Bi3Te2Se (P-3m1)

Bi3Te2Se was built from Bi3Te2S (P-3m1) by replacing S by Se.

How was it computed?
We optimised the atoms and lattice with plane-wave PBE+D3(BJ) in VASP, keeping the symmetry.

Computing times, on virtual CPUs of a shared server
Method | k-points | One run
PBE+D3(BJ) (VASP) | 9×9×2 | 3.5 min on 8 CPUs
r2SCAN+rVV10 (VASP) | 9×9×2 | 27 min on 6 CPUs
One run is the wall time to compute the 12-atom cell from scratch, at fixed geometry with those k-points, plus any analysis of its bands, orbitals and charges, which differs between methods.

Where are the atoms?
Trigonal, P-3m1 (No. 164), with a = 4.355 Å, c = 23.487 Å
Se 2d (1/3, 2/3, 0.0488)
Te 2d (2/3, 1/3, 0.1975), 2c (0, 0, 0.3587)
Bi 2c (0, 0, 0.1100), 2d (1/3, 2/3, 0.2833), 2d (2/3, 1/3, 0.4635)

What does the calculation predict?
Property | PBE+D3(BJ)
Formation energy (eV/atom) | −0.225
Volume per atom (Å³) | 32.15

It has no band gap in PBE+D3(BJ).